Relaxed structures: SnGe3Si6

In SnGe3Si6, every Si atom was replaced by C or Pb. Each began in the structure of SnGe3Si6, and the atoms and the lattice relaxed within its symmetry.

SnGe3Si6 (R3m), relaxed in LDA (CP2K):
{"group": "R3m", "cell": {"a": 3.924, "c": 48.133}, "sites": [["Ge", "3a", 0, 0, 0.2966], ["Ge", "3a", 0, 0, 0.5008], ["Ge", "3a", 0, 0, 0.647], ["Si", "3a", 0, 0, 0.0546], ["Si", "3a", 0, 0, 0.1028], ["Si", "3a", 0, 0, 0.2472], ["Si", "3a", 0, 0, 0.4513], ["Si", "3a", 0, 0, 0.8502], ["Si", "3a", 0, 0, 0.8987], ["Sn", "3a", 0, 0, 0.7008]]}

SnGe3C6 (R3m), unstable to distortion according to a learned potential, relaxed in PBEsol (our DFT code):
{"group": "R3m", "cell": {"a": 2.917, "c": 47.12}, "sites": [["C", "3a", 0, 0, 0.1192], ["C", "3a", 0, 0, 0.1513], ["C", "3a", 0, 0, 0.5437], ["C", "3a", 0, 0, 0.7752], ["C", "3a", 0, 0, 0.8885], ["C", "3a", 0, 0, 0.9193], ["Ge", "3a", 0, 0, 0.3392], ["Ge", "3a", 0, 0, 0.5019], ["Ge", "3a", 0, 0, 0.7316], ["Sn", "3a", 0, 0, 0.2801]]}

SnGe3C6 (R3m), unstable to distortion according to a learned potential, relaxed in LDA (CP2K):
{"group": "R3m", "cell": {"a": 2.896, "c": 46.605}, "sites": [["C", "3a", 0, 0, 0.0805], ["C", "3a", 0, 0, 0.1116], ["C", "3a", 0, 0, 0.2246], ["C", "3a", 0, 0, 0.4563], ["C", "3a", 0, 0, 0.8481], ["C", "3a", 0, 0, 0.8805], ["Ge", "3a", 0, 0, 0.268], ["Ge", "3a", 0, 0, 0.498], ["Ge", "3a", 0, 0, 0.6619], ["Sn", "3a", 0, 0, 0.7206]]}

SnGe3Pb6 (R3m), unstable to distortion according to a learned potential, relaxed in PBEsol (our DFT code):
{"group": "R3m", "cell": {"a": 4.563, "c": 57.707}, "sites": [["Ge", "3a", 0, 0, 0.3047], ["Ge", "3a", 0, 0, 0.5006], ["Ge", "3a", 0, 0, 0.6471], ["Pb", "3a", 0, 0, 0.0462], ["Pb", "3a", 0, 0, 0.0975], ["Pb", "3a", 0, 0, 0.2572], ["Pb", "3a", 0, 0, 0.4535], ["Pb", "3a", 0, 0, 0.849], ["Pb", "3a", 0, 0, 0.9009], ["Sn", "3a", 0, 0, 0.6933]]}

SnGe3Pb6 (R3m), unstable to distortion according to a learned potential, relaxed in LDA (CP2K):
{"group": "R3m", "cell": {"a": 4.466, "c": 55.658}, "sites": [["Ge", "3a", 0, 0, 0.3526], ["Ge", "3a", 0, 0, 0.4994], ["Ge", "3a", 0, 0, 0.6963], ["Pb", "3a", 0, 0, 0.099], ["Pb", "3a", 0, 0, 0.1509], ["Pb", "3a", 0, 0, 0.5472], ["Pb", "3a", 0, 0, 0.7444], ["Pb", "3a", 0, 0, 0.9016], ["Pb", "3a", 0, 0, 0.9531], ["Sn", "3a", 0, 0, 0.3054]]}
